Relaxed structures: GdVO4

A uniaxial stress strained GdVO4 along [001]. Positive strain is tensile. The atoms and the rest of the lattice relaxed, so that the only stress is the imposed one.

GdVO4 (I41/amd), -0.8% uniaxial strain along [001], spin-polarized, relaxed in PBEsol (VASP):
{"group": "I4_1/amd", "origin": 2, "cell": {"a": 7.208, "c": 6.25}, "sites": [["Gd", "4b", 0, 0.25, 0.375], ["O", "16h", 0, 0.0668, 0.7013], ["V", "4a", 0, 0.25, 0.875]]}

GdVO4 (I41/amd), -0.8% uniaxial strain along [001], spin-polarized, relaxed in r2SCAN (VASP):
{"group": "I4_1/amd", "origin": 2, "cell": {"a": 7.232, "c": 6.3}, "sites": [["Gd", "4b", 0, 0.25, 0.375], ["O", "16h", 0, 0.0673, 0.7025], ["V", "4a", 0, 0.25, 0.875]]}

GdVO4 (I41/amd), -1.6% uniaxial strain along [001], spin-polarized, relaxed in PBEsol (VASP):
{"group": "I4_1/amd", "origin": 2, "cell": {"a": 7.225, "c": 6.199}, "sites": [["Gd", "4b", 0, 0.25, 0.375], ["O", "16h", 0, 0.0668, 0.7009], ["V", "4a", 0, 0.25, 0.875]]}

GdVO4 (I41/amd), -1.6% uniaxial strain along [001], spin-polarized, relaxed in r2SCAN (VASP):
{"group": "I4_1/amd", "origin": 2, "cell": {"a": 7.249, "c": 6.249}, "sites": [["Gd", "4b", 0, 0.25, 0.375], ["O", "16h", 0, 0.0673, 0.702], ["V", "4a", 0, 0.25, 0.875]]}

GdVO4 (I41/amd), -2.4% uniaxial strain along [001], spin-polarized, relaxed in PBEsol (VASP):
{"group": "I4_1/amd", "origin": 2, "cell": {"a": 7.242, "c": 6.149}, "sites": [["Gd", "4b", 0, 0.25, 0.375], ["O", "16h", 0, 0.0667, 0.7005], ["V", "4a", 0, 0.25, 0.875]]}

GdVO4 (I41/amd), -2.4% uniaxial strain along [001], spin-polarized, relaxed in r2SCAN (VASP):
{"group": "I4_1/amd", "origin": 2, "cell": {"a": 7.266, "c": 6.199}, "sites": [["Gd", "4b", 0, 0.25, 0.375], ["O", "16h", 0, 0.0673, 0.7017], ["V", "4a", 0, 0.25, 0.875]]}

GdVO4 (I41/amd), -2.4% uniaxial strain along [001], other dimensions held, spin-polarized, relaxed in PBEsol (VASP):
{"group": "I4_1/amd", "origin": 2, "cell": {"a": 7.19, "c": 6.149}, "sites": [["Gd", "4b", 0, 0.25, 0.375], ["O", "16h", 0, 0.0659, 0.7006], ["V", "4a", 0, 0.25, 0.875]]}

GdVO4 (I41/amd), -2.4% uniaxial strain along [001], other dimensions held, spin-polarized, relaxed in r2SCAN (VASP):
{"group": "I4_1/amd", "origin": 2, "cell": {"a": 7.215, "c": 6.199}, "sites": [["Gd", "4b", 0, 0.25, 0.375], ["O", "16h", 0, 0.0665, 0.7018], ["V", "4a", 0, 0.25, 0.875]]}
